Relaxed structures: Li3Cd

Films of Li3Cd with (110) faces were cut to different thicknesses. Each has the bulk's composition, and bare surfaces. The in-plane lattice was held at the bulk's, and all atoms relaxed.

Li3Cd (Fm-3m), relaxed in PBEsol (GPAW):
{"group": "Fm-3m", "cell": {"a": 6.583}, "sites": [["Cd", "4a", 0, 0, 0], ["Li", "4b", 0, 0, 0.5], ["Li", "8c", 0.25, 0.25, 0.25]]}

The (110) surface of Li3Cd (Fm-3m), 7.0 Å film, relaxed in PBEsol (GPAW):
12
Lattice="6.5835 0 0 0 4.6552 0 0 0 17.6421" pbc="T T F"
Li 1.72 0 6.472
Li 4.863 0 6.472
Li 0 2.328 6.604
Cd 3.292 2.328 6.749
Cd 0 0 8.821
Li 3.292 0 8.821
Li 1.549 2.328 8.821
Li 5.035 2.328 8.821
Cd 3.292 2.328 10.893
Li 0 2.328 11.038
Li 1.72 0 11.17
Li 4.863 0 11.17

The (110) surface of Li3Cd (Fm-3m), 9.3 Å film, relaxed in PBEsol (GPAW):
16
Lattice="6.5835 0 0 0 4.6552 0 0 0 19.9632" pbc="T T F"
Li 1.704 0 6.245
Li 4.88 0 6.245
Li 0 2.328 6.82
Cd 3.292 2.328 6.837
Cd 0 0 8.565
Li 3.292 0 8.613
Li 1.63 2.328 9.075
Li 4.954 2.328 9.075
Li 1.662 0 10.888
Li 4.921 0 10.888
Li 0 2.328 11.35
Cd 3.292 2.328 11.399
Cd 0 0 13.126
Li 3.292 0 13.144
Li 1.588 2.328 13.718
Li 4.996 2.328 13.718

The (110) surface of Li3Cd (Fm-3m), 11.6 Å film, relaxed in PBEsol (GPAW):
20
Lattice="6.5835 0 0 0 4.6552 0 0 0 22.2842" pbc="T T F"
Li 1.754 0 6.393
Li 4.829 0 6.393
Li 0 2.328 6.653
Cd 3.292 2.328 6.792
Cd 0 0 8.666
Li 3.292 0 8.911
Li 1.59 2.328 8.928
Li 4.993 2.328 8.928
Li 1.554 0 11.142
Li 5.029 0 11.142
Li 0 2.328 11.142
Cd 3.292 2.328 11.142
Li 3.292 0 13.373
Li 1.59 2.328 13.356
Li 4.993 2.328 13.356
Cd 0 0 13.619
Cd 3.292 2.328 15.492
Li 0 2.328 15.631
Li 1.754 0 15.891
Li 4.829 0 15.891

The (110) surface of Li3Cd (Fm-3m), 13.9 Å film, relaxed in PBEsol (GPAW):
24
Lattice="6.5835 0 0 0 4.6552 0 0 0 24.6053" pbc="T T F"
Li 1.756 0 6.307
Li 4.828 0 6.307
Li 0 2.328 6.693
Cd 3.292 2.328 6.884
Cd 0 0 8.541
Li 3.292 0 8.764
Li 1.529 2.328 9.028
Li 5.055 2.328 9.028
Li 1.556 0 10.99
Li 5.028 0 10.99
Cd 3.292 2.328 11.186
Li 0 2.328 11.459
Li 3.292 0 13.147
Cd 0 0 13.419
Li 1.736 2.328 13.615
Li 4.848 2.328 13.615
Li 1.763 0 15.578
Li 4.821 0 15.578
Li 0 2.328 15.842
Cd 3.292 2.328 16.064
Cd 0 0 17.721
Li 3.292 0 17.912
Li 1.536 2.328 18.299
Li 5.047 2.328 18.299
